Relaxed structures: Ru2NiCu

Films of Ru2NiCu with (110) faces were cut to different thicknesses. Each has the bulk's composition, and bare surfaces. The in-plane lattice was held at the bulk's, and all atoms relaxed.

Ru2NiCu (P4/mmm), relaxed in r2SCAN+rVV10:
{"group": "P4/mmm", "cell": {"a": 2.556, "c": 7.5}, "sites": [["Cu", "1c", 0.5, 0.5, 0], ["Ni", "1d", 0.5, 0.5, 0.5], ["Ru", "2g", 0, 0, 0.2586]]}

The (110) surface of Ru2NiCu (P4/mmm), 3.6 Å film, relaxed in r2SCAN:
8
Lattice="7.5365 0 0 0 3.6235 0 0 0 14.8062" pbc="T T F"
Cu 0 0 6.516
Ni 3.768 0 6.544
Ru 1.935 1.812 6.628
Ru 5.602 1.812 6.628
Ru 1.935 0 8.178
Ru 5.602 0 8.178
Cu 0 1.812 8.291
Ni 3.768 1.812 8.263

The (110) surface of Ru2NiCu (P4/mmm), 3.6 Å film, relaxed in PBEsol:
8
Lattice="7.4913 0 0 0 3.6129 0 0 0 14.8062" pbc="T T F"
Cu 0 0 6.517
Ni 3.746 0 6.55
Ru 1.919 1.806 6.625
Ru 5.573 1.806 6.625
Ru 1.919 0 8.182
Ru 5.573 0 8.182
Cu 0 1.806 8.289
Ni 3.746 1.806 8.256

The (110) surface of Ru2NiCu (P4/mmm), 3.6 Å film, relaxed in r2SCAN+rVV10:
8
Lattice="7.5041 0 0 0 3.6143 0 0 0 14.8062" pbc="T T F"
Cu 0 0 6.515
Ni 3.752 0 6.542
Ru 1.927 1.807 6.624
Ru 5.577 1.807 6.624
Ru 1.927 0 8.183
Ru 5.577 0 8.183
Cu 0 1.807 8.291
Ni 3.752 1.807 8.264

The (110) surface of Ru2NiCu (P4/mmm), 5.4 Å film, relaxed in r2SCAN:
12
Lattice="7.5365 0 0 0 3.6235 0 0 0 16.6125" pbc="T T F"
Ru 1.959 1.812 6.548
Ru 5.577 1.812 6.548
Cu 0 0 6.569
Ni 3.768 0 6.586
Ru 1.968 0 8.306
Ru 5.568 0 8.306
Cu 0 1.812 8.306
Ni 3.768 1.812 8.306
Cu 0 0 10.043
Ni 3.768 0 10.027
Ru 1.959 1.812 10.065
Ru 5.577 1.812 10.065

The (110) surface of Ru2NiCu (P4/mmm), 5.4 Å film, relaxed in PBEsol:
12
Lattice="7.4913 0 0 0 3.6129 0 0 0 16.6125" pbc="T T F"
Cu 0 0 6.561
Ni 3.746 0 6.596
Ru 1.94 1.806 6.554
Ru 5.551 1.806 6.554
Ru 1.943 0 8.306
Ru 5.548 0 8.306
Cu 0 1.806 8.306
Ni 3.746 1.806 8.306
Ni 3.746 0 10.016
Cu 0 0 10.052
Ru 1.94 1.806 10.058
Ru 5.551 1.806 10.058

The (110) surface of Ru2NiCu (P4/mmm), 5.4 Å film, relaxed in r2SCAN+rVV10:
12
Lattice="7.5041 0 0 0 3.6143 0 0 0 16.6125" pbc="T T F"
Ru 1.949 1.807 6.546
Ru 5.555 1.807 6.546
Cu 0 0 6.567
Ni 3.752 0 6.586
Ru 1.958 0 8.306
Ru 5.546 0 8.306
Cu 0 1.807 8.306
Ni 3.752 1.807 8.306
Cu 0 0 10.045
Ni 3.752 0 10.027
Ru 1.949 1.807 10.066
Ru 5.555 1.807 10.066

The (110) surface of Ru2NiCu (P4/mmm), 7.2 Å film, relaxed in r2SCAN:
16
Lattice="7.5365 0 0 0 3.6235 0 0 0 18.4187" pbc="T T F"
Cu 0 0 6.501
Ni 3.768 0 6.563
Ru 1.966 1.812 6.571
Ru 5.57 1.812 6.571
Ru 1.936 0 8.206
Ru 5.6 0 8.206
Cu 0 1.812 8.317
Ni 3.768 1.812 8.363
Cu 0 0 10.102
Ni 3.768 0 10.056
Ru 1.936 1.812 10.213
Ru 5.6 1.812 10.213
Ru 1.966 0 11.848
Ru 5.57 0 11.848
Cu 0 1.812 11.918
Ni 3.768 1.812 11.856

The (110) surface of Ru2NiCu (P4/mmm), 7.2 Å film, relaxed in PBEsol:
16
Lattice="7.4913 0 0 0 3.6129 0 0 0 18.4187" pbc="T T F"
Cu 0 0 6.506
Ni 3.746 0 6.574
Ru 1.945 1.806 6.578
Ru 5.546 1.806 6.578
Ru 1.919 0 8.218
Ru 5.572 0 8.218
Cu 0 1.806 8.317
Ni 3.746 1.806 8.362
Cu 0 0 10.101
Ni 3.746 0 10.057
Ru 1.919 1.806 10.2
Ru 5.572 1.806 10.2
Ru 1.945 0 11.84
Ru 5.546 0 11.84
Ni 3.746 1.806 11.845
Cu 0 1.806 11.913

The (110) surface of Ru2NiCu (P4/mmm), 7.2 Å film, relaxed in r2SCAN+rVV10:
16
Lattice="7.5041 0 0 0 3.6143 0 0 0 18.4187" pbc="T T F"
Cu 0 0 6.505
Ni 3.752 0 6.568
Ru 1.959 1.807 6.568
Ru 5.545 1.807 6.568
Ru 1.927 0 8.216
Ru 5.577 0 8.216
Cu 0 1.807 8.316
Ni 3.752 1.807 8.363
Cu 0 0 10.103
Ni 3.752 0 10.056
Ru 1.927 1.807 10.203
Ru 5.577 1.807 10.203
Ru 1.959 0 11.85
Ru 5.545 0 11.85
Cu 0 1.807 11.914
Ni 3.752 1.807 11.851

The (110) surface of Ru2NiCu (P4/mmm), 9.0 Å film, relaxed in r2SCAN:
20
Lattice="7.5365 0 0 0 3.6235 0 0 0 20.2249" pbc="T T F"
Cu 0 0 6.523
Ni 3.768 0 6.573
Ru 1.957 1.812 6.567
Ru 5.579 1.812 6.567
Ru 1.958 0 8.239
Ru 5.578 0 8.239
Cu 0 1.812 8.306
Ni 3.768 1.812 8.35
Cu 0 0 10.112
Ni 3.768 0 10.112
Ru 1.933 1.812 10.112
Ru 5.604 1.812 10.112
Cu 0 1.812 11.919
Ni 3.768 1.812 11.875
Ru 1.958 0 11.986
Ru 5.578 0 11.986
Cu 0 0 13.702
Ni 3.768 0 13.652
Ru 1.957 1.812 13.658
Ru 5.579 1.812 13.658

The (110) surface of Ru2NiCu (P4/mmm), 9.0 Å film, relaxed in PBEsol:
20
Lattice="7.4913 0 0 0 3.6129 0 0 0 20.2249" pbc="T T F"
Cu 0 0 6.53
Ni 3.746 0 6.585
Ru 1.939 1.806 6.577
Ru 5.552 1.806 6.577
Ru 1.939 0 8.249
Ru 5.552 0 8.249
Cu 0 1.806 8.312
Ni 3.746 1.806 8.351
Cu 0 0 10.112
Ni 3.746 0 10.112
Ru 1.917 1.806 10.112
Ru 5.575 1.806 10.112
Cu 0 1.806 11.913
Ni 3.746 1.806 11.874
Ru 1.939 0 11.976
Ru 5.552 0 11.976
Ni 3.746 0 13.64
Ru 1.939 1.806 13.648
Ru 5.552 1.806 13.648
Cu 0 0 13.695

The (110) surface of Ru2NiCu (P4/mmm), 9.0 Å film, relaxed in r2SCAN+rVV10:
20
Lattice="7.5041 0 0 0 3.6143 0 0 0 20.2249" pbc="T T F"
Cu 0 0 6.527
Ni 3.752 0 6.577
Ru 1.949 1.807 6.569
Ru 5.555 1.807 6.569
Ru 1.948 0 8.245
Ru 5.556 0 8.245
Cu 0 1.807 8.309
Ni 3.752 1.807 8.353
Cu 0 0 10.112
Ni 3.752 0 10.112
Ru 1.922 1.807 10.112
Ru 5.582 1.807 10.112
Cu 0 1.807 11.916
Ni 3.752 1.807 11.872
Ru 1.948 0 11.98
Ru 5.556 0 11.98
Ni 3.752 0 13.648
Cu 0 0 13.698
Ru 1.949 1.807 13.656
Ru 5.555 1.807 13.656
